Relaxed structures: Pd2Se3S

Hydrostatic pressure was applied to Pd2Se3S. The atoms and the lattice relaxed at each pressure.

Pd2Se3S (Pc), at 1 GPa, relaxed in rev-vdW-DF2 (VASP):
{"group": "Pc", "cell": {"a": 5.881, "b": 7.042, "c": 5.807, "beta": 90.33}, "sites": [["Pd", "2a", 0.0069, 0.2554, 0.5013], ["Pd", "2a", 0.4974, 0.2534, 0.9937], ["S", "2a", 0.3837, 0.3425, 0.6136], ["Se", "2a", 0.115, 0.1439, 0.1101], ["Se", "2a", 0.6133, 0.1571, 0.3919], ["Se", "2a", 0.8838, 0.3612, 0.8893]]}

Pd2Se3S (Pc), at 2 GPa, relaxed in rev-vdW-DF2 (VASP):
{"group": "Pc", "cell": {"a": 6.148, "b": 6.05, "c": 6.148, "beta": 90.25}, "sites": [["Pd", "2a", 0.0063, 0.2528, 0.5036], ["Pd", "2a", 0.494, 0.26, 0.9962], ["S", "2a", 0.3934, 0.359, 0.6057], ["Se", "2a", 0.1152, 0.1364, 0.1166], ["Se", "2a", 0.6065, 0.1395, 0.3922], ["Se", "2a", 0.8846, 0.3642, 0.8856]]}

Pd2Se3S (Pc), at 3 GPa, relaxed in rev-vdW-DF2 (VASP):
{"group": "Pc", "cell": {"a": 6.114, "b": 6.034, "c": 6.139, "beta": 90.31}, "sites": [["Pd", "2a", 0.0065, 0.2526, 0.5038], ["Pd", "2a", 0.4938, 0.2604, 0.9961], ["S", "2a", 0.393, 0.3589, 0.606], ["Se", "2a", 0.1154, 0.1364, 0.1172], ["Se", "2a", 0.6069, 0.139, 0.3917], ["Se", "2a", 0.8844, 0.3646, 0.8851]]}
